Relaxed structures: Pb2CuTeO6

In Pb2CuTeO6, one O atom in 30 (1-fold site) was replaced by N, F or P. All runs used one cell of 50 atoms, in which the atoms and the lattice relaxed.

Pb2CuTeO6 (I4/m), spin-polarized, relaxed in r2SCAN:
{"group": "I4/m", "cell": {"a": 5.411, "c": 8.85}, "sites": [["Cu", "2a", 0, 0, 0], ["O", "4e", 0, 0, 0.2818], ["O", "8h", 0.1949, 0.3012, 0.5], ["Pb", "4d", 0, 0.5, 0.25], ["Te", "2b", 0, 0, 0.5]]}

N substituting for O (1-fold site) in Pb2CuTeO6 (I4/m), 1 in 30, spin-polarized, relaxed in r2SCAN:
{"group": "I4", "cell": {"a": 12.087, "c": 8.98}, "sites": [["Cu", "2a", 0, 0, 0.9883], ["Cu", "8c", 0.1005, 0.3009, 0.4907], ["N", "2a", 0, 0, 0.2802], ["O", "2a", 0, 0, 0.7191], ["O", "8c", 0.0228, 0.16, 0.5167], ["O", "8c", 0.0412, 0.6203, 0.5142], ["O", "8c", 0.0588, 0.6797, 0.0176], ["O", "8c", 0.082, 0.14, 0.0074], ["O", "8c", 0.0963, 0.3015, 0.7875], ["O", "8c", 0.1036, 0.2956, 0.2171], ["O", "8c", 0.218, 0.7599, 0.5033], ["Pb", "4b", 0, 0.5, 0.2272], ["Pb", "8c", 0.0991, 0.8055, 0.232], ["Pb", "8c", 0.1005, 0.8001, 0.7283], ["Te", "2a", 0, 0, 0.5021], ["Te", "8c", 0.1002, 0.2995, 0.9993]]}

N substituting for O (1-fold site) in Pb2CuTeO6 (I4/m), 1 in 30, spin-polarized, relaxed in PBEsol:
{"group": "I4", "cell": {"a": 11.992, "c": 9.025}, "sites": [["Cu", "2a", 0, 0, 0.9964], ["Cu", "8c", 0.1008, 0.3013, 0.4944], ["N", "2a", 0, 0, 0.2792], ["O", "2a", 0, 0, 0.7174], ["O", "8c", 0.0199, 0.1635, 0.515], ["O", "8c", 0.0381, 0.6162, 0.5064], ["O", "8c", 0.0621, 0.6828, 0.0178], ["O", "8c", 0.0855, 0.1371, 0.0053], ["O", "8c", 0.0915, 0.2998, 0.7854], ["O", "8c", 0.105, 0.2974, 0.216], ["O", "8c", 0.2145, 0.7623, 0.4954], ["Pb", "4b", 0, 0.5, 0.2325], ["Pb", "8c", 0.0982, 0.8071, 0.2418], ["Pb", "8c", 0.1009, 0.8011, 0.7349], ["Te", "2a", 0, 0, 0.4994], ["Te", "8c", 0.0995, 0.2994, 0.9984]]}

F substituting for O (1-fold site) in Pb2CuTeO6 (I4/m), 1 in 30, spin-polarized, relaxed in r2SCAN:
{"group": "I4", "cell": {"a": 12.246, "c": 8.931}, "sites": [["Cu", "2a", 0, 0, 0.0057], ["Cu", "8c", 0.0984, 0.299, 0.5229], ["F", "2a", 0, 0, 0.264], ["O", "2a", 0, 0, 0.72], ["O", "8c", 0.0332, 0.1515, 0.4756], ["O", "8c", 0.0454, 0.6348, 0.4797], ["O", "8c", 0.0536, 0.6677, 0.982], ["O", "8c", 0.0722, 0.1435, 0.9835], ["O", "8c", 0.1026, 0.3007, 0.2109], ["O", "8c", 0.1032, 0.2996, 0.7787], ["O", "8c", 0.2327, 0.7568, 0.4809], ["Pb", "4b", 0, 0.5, 0.286], ["Pb", "8c", 0.103, 0.7954, 0.283], ["Pb", "8c", 0.103, 0.7957, 0.785], ["Te", "2a", 0, 0, 0.512], ["Te", "8c", 0.1009, 0.2992, 0.9994]]}

F substituting for O (1-fold site) in Pb2CuTeO6 (I4/m), 1 in 30, spin-polarized, relaxed in PBEsol (doubtful):
{"group": "I4", "cell": {"a": 12.219, "c": 8.926}, "sites": [["Cu", "2a", 0, 0, 0.007], ["Cu", "8c", 0.0986, 0.2987, 0.5277], ["F", "2a", 0, 0, 0.2634], ["O", "2a", 0, 0, 0.7226], ["O", "8c", 0.0375, 0.1523, 0.4748], ["O", "8c", 0.0447, 0.6392, 0.4768], ["O", "8c", 0.0544, 0.6634, 0.9802], ["O", "8c", 0.0678, 0.1432, 0.9802], ["O", "8c", 0.1021, 0.3012, 0.2123], ["O", "8c", 0.1029, 0.3005, 0.7765], ["O", "8c", 0.2371, 0.7569, 0.4783], ["Pb", "4b", 0, 0.5, 0.2872], ["Pb", "8c", 0.1015, 0.795, 0.2858], ["Pb", "8c", 0.1033, 0.7956, 0.7872], ["Te", "2a", 0, 0, 0.5135], ["Te", "8c", 0.1006, 0.2994, 0]]}

P substituting for O (1-fold site) in Pb2CuTeO6 (I4/m), 1 in 30, spin-polarized, relaxed in r2SCAN:
{"group": "I4", "cell": {"a": 12.308, "c": 8.945}, "sites": [["Cu", "2a", 0, 0, 0.9822], ["Cu", "8c", 0.0968, 0.296, 0.4869], ["O", "2a", 0, 0, 0.7395], ["O", "8c", 0.0345, 0.1562, 0.543], ["O", "8c", 0.0415, 0.6277, 0.5263], ["O", "8c", 0.0571, 0.6723, 0.9976], ["O", "8c", 0.0772, 0.1506, 0.983], ["O", "8c", 0.087, 0.2964, 0.2174], ["O", "8c", 0.1133, 0.3163, 0.7879], ["O", "8c", 0.23, 0.7567, 0.5287], ["P", "2a", 0, 0, 0.2412], ["Pb", "4b", 0, 0.5, 0.2328], ["Pb", "8c", 0.1013, 0.8033, 0.7381], ["Pb", "8c", 0.1077, 0.7858, 0.2024], ["Te", "2a", 0, 0, 0.5228], ["Te", "8c", 0.1019, 0.3044, 0.0008]]}

P substituting for O (1-fold site) in Pb2CuTeO6 (I4/m), 1 in 30, spin-polarized, relaxed in PBEsol:
{"group": "I4", "cell": {"a": 12.259, "c": 8.938}, "sites": [["Cu", "2a", 0, 0, 0.9786], ["Cu", "8c", 0.0973, 0.2965, 0.4855], ["O", "2a", 0, 0, 0.7402], ["O", "8c", 0.0349, 0.1579, 0.5436], ["O", "8c", 0.0396, 0.626, 0.5282], ["O", "8c", 0.0592, 0.675, 0.9947], ["O", "8c", 0.0787, 0.1478, 0.9831], ["O", "8c", 0.0854, 0.2959, 0.2192], ["O", "8c", 0.1137, 0.3163, 0.7864], ["O", "8c", 0.2296, 0.7576, 0.5307], ["P", "2a", 0, 0, 0.2368], ["Pb", "4b", 0, 0.5, 0.2368], ["Pb", "8c", 0.1014, 0.8035, 0.738], ["Pb", "8c", 0.1081, 0.7878, 0.2025], ["Te", "2a", 0, 0, 0.5202], ["Te", "8c", 0.1014, 0.3045, 0.0007]]}
